Crystal record: LaKO2 (P63/mmc)

This crystal was derived from SmAgO2 (P63/mmc) by replacing Ag by K, then replacing Sm by La.

We optimised the atoms and lattice with plane-wave PBEsol in VASP, keeping the symmetry. We then ran SCAN (VASP) on the result. For comparison we relaxed it with the machine-learned potential SevenNet-0.

Computing times, on virtual CPUs of a shared server
Method | k-points | One run
PBEsol (VASP) | 12×12×3 | 68 s on 4 CPUs
SCAN (VASP) | 12×12×3 | 12 min on 1 CPU
SevenNet-0 | n/a | under 1 s on 1 CPU
One run is the wall time to compute the 8-atom cell from scratch, at fixed geometry with those k-points, plus any analysis of its bands, orbitals and charges, which differs between methods.

A machine-learned potential finds that this structure, once disturbed, distorts and gains at least 189 meV per atom.

The crystal is hexagonal (P63/mmc). Its primitive cell in extended XYZ format, in Å:
8
Lattice="3.7453 0 0 -1.8726 3.2435 0 0 0 14.3026" pbc="T T T"
O 0 2.162 1.128
O 0 2.162 6.023
O 1.873 1.081 8.28
O 1.873 1.081 13.174
K 0 2.162 3.576
K 1.873 1.081 10.727
La 0 0 0
La 0 0 7.151

La has 6 O at 2.44 Å.

At 0 K, SevenNet-0 finds no imaginary vibration in a supercell of 32 atoms.

Property | PBEsol | SevenNet-0 | SCAN
Band gap (eV) | 1.21 | n/a | 1.54
Formation energy (eV/atom) | −2.517 | −2.497 | n/a
Volume per atom (Å³) | 21.72 | 22.28 | n/a
Bulk modulus (GPa) | n/a | 87 | n/a
Harmonic-mean electron mass (m_e) | 0.535 | n/a | 0.579

In PBEsol the gap is indirect; the valence edge is mainly O p; the conduction edge is mainly K s, O p and K d.